Relaxed structures: In9SnBi2

Biaxial strain was applied to In9SnBi2 in the (001) plane. Positive strain is tensile. The atoms and the rest of the lattice relaxed, so that the only stress is the imposed one.

In9SnBi2 (P4/mmm), -1% biaxial strain in the (001) plane, relaxed in r2SCAN (VASP):
{"group": "P4/mmm", "cell": {"a": 4.542, "c": 16.492}, "sites": [["Bi", "2h", 0.5, 0.5, 0.3491], ["In", "1a", 0, 0, 0], ["In", "2e", 0, 0.5, 0.5], ["In", "2g", 0, 0, 0.3073], ["In", "4i", 0, 0.5, 0.1562], ["Sn", "1c", 0.5, 0.5, 0]]}

In9SnBi2 (P4/mmm), -1% biaxial strain in the (001) plane, relaxed in PBEsol (VASP):
{"group": "P4/mmm", "cell": {"a": 4.52, "c": 15.623}, "sites": [["Bi", "2h", 0.5, 0.5, 0.3328], ["In", "1a", 0, 0, 0], ["In", "2e", 0, 0.5, 0.5], ["In", "2g", 0, 0, 0.3294], ["In", "4i", 0, 0.5, 0.1618], ["Sn", "1c", 0.5, 0.5, 0]]}

In9SnBi2 (P4/mmm), -0.5% biaxial strain in the (001) plane, relaxed in r2SCAN (VASP):
{"group": "P4/mmm", "cell": {"a": 4.565, "c": 15.911}, "sites": [["Bi", "2h", 0.5, 0.5, 0.3351], ["In", "1a", 0, 0, 0], ["In", "2e", 0, 0.5, 0.5], ["In", "2g", 0, 0, 0.3257], ["In", "4i", 0, 0.5, 0.1602], ["Sn", "1c", 0.5, 0.5, 0]]}

In9SnBi2 (P4/mmm), -0.5% biaxial strain in the (001) plane, relaxed in PBEsol (VASP):
{"group": "P4/mmm", "cell": {"a": 4.543, "c": 15.554}, "sites": [["Bi", "2h", 0.5, 0.5, 0.3326], ["In", "1a", 0, 0, 0], ["In", "2e", 0, 0.5, 0.5], ["In", "2g", 0, 0, 0.3298], ["In", "4i", 0, 0.5, 0.1619], ["Sn", "1c", 0.5, 0.5, 0]]}

In9SnBi2 (P4/mmm), +0.5% biaxial strain in the (001) plane, relaxed in r2SCAN (VASP):
{"group": "P4/mmm", "cell": {"a": 4.611, "c": 15.788}, "sites": [["Bi", "2h", 0.5, 0.5, 0.3347], ["In", "1a", 0, 0, 0], ["In", "2e", 0, 0.5, 0.5], ["In", "2g", 0, 0, 0.3259], ["In", "4i", 0, 0.5, 0.1601], ["Sn", "1c", 0.5, 0.5, 0]]}

In9SnBi2 (P4/mmm), +0.5% biaxial strain in the (001) plane, relaxed in PBEsol (VASP):
{"group": "P4/mmm", "cell": {"a": 4.588, "c": 15.339}, "sites": [["Bi", "2h", 0.5, 0.5, 0.3318], ["In", "1a", 0, 0, 0], ["In", "2e", 0, 0.5, 0.5], ["In", "2g", 0, 0, 0.3302], ["In", "4i", 0, 0.5, 0.1622], ["Sn", "1c", 0.5, 0.5, 0]]}

In9SnBi2 (P4/mmm), +1% biaxial strain in the (001) plane, relaxed in r2SCAN (VASP):
{"group": "P4/mmm", "cell": {"a": 4.633, "c": 15.711}, "sites": [["Bi", "2h", 0.5, 0.5, 0.3349], ["In", "1a", 0, 0, 0], ["In", "2e", 0, 0.5, 0.5], ["In", "2g", 0, 0, 0.3247], ["In", "4i", 0, 0.5, 0.1598], ["Sn", "1c", 0.5, 0.5, 0]]}

In9SnBi2 (P4/mmm), +1% biaxial strain in the (001) plane, relaxed in PBEsol (VASP):
{"group": "P4/mmm", "cell": {"a": 4.611, "c": 15.168}, "sites": [["Bi", "2h", 0.5, 0.5, 0.3313], ["In", "1a", 0, 0, 0], ["In", "2e", 0, 0.5, 0.5], ["In", "2g", 0, 0, 0.3307], ["In", "4i", 0, 0.5, 0.1624], ["Sn", "1c", 0.5, 0.5, 0]]}

In9SnBi2 (P4/mmm), +1% biaxial strain in the (001) plane, other dimensions held, relaxed in r2SCAN (VASP):
{"group": "P4/mmm", "cell": {"a": 4.633, "c": 15.851}, "sites": [["Bi", "2h", 0.5, 0.5, 0.3337], ["In", "1a", 0, 0, 0], ["In", "2e", 0, 0.5, 0.5], ["In", "2g", 0, 0, 0.3273], ["In", "4i", 0, 0.5, 0.1601], ["Sn", "1c", 0.5, 0.5, 0]]}

In9SnBi2 (P4/mmm), +1% biaxial strain in the (001) plane, other dimensions held, relaxed in PBEsol (VASP):
{"group": "P4/mmm", "cell": {"a": 4.611, "c": 15.459}, "sites": [["Bi", "2h", 0.5, 0.5, 0.3318], ["In", "1a", 0, 0, 0], ["In", "2e", 0, 0.5, 0.5], ["In", "2g", 0, 0, 0.3303], ["In", "4i", 0, 0.5, 0.1623], ["Sn", "1c", 0.5, 0.5, 0]]}
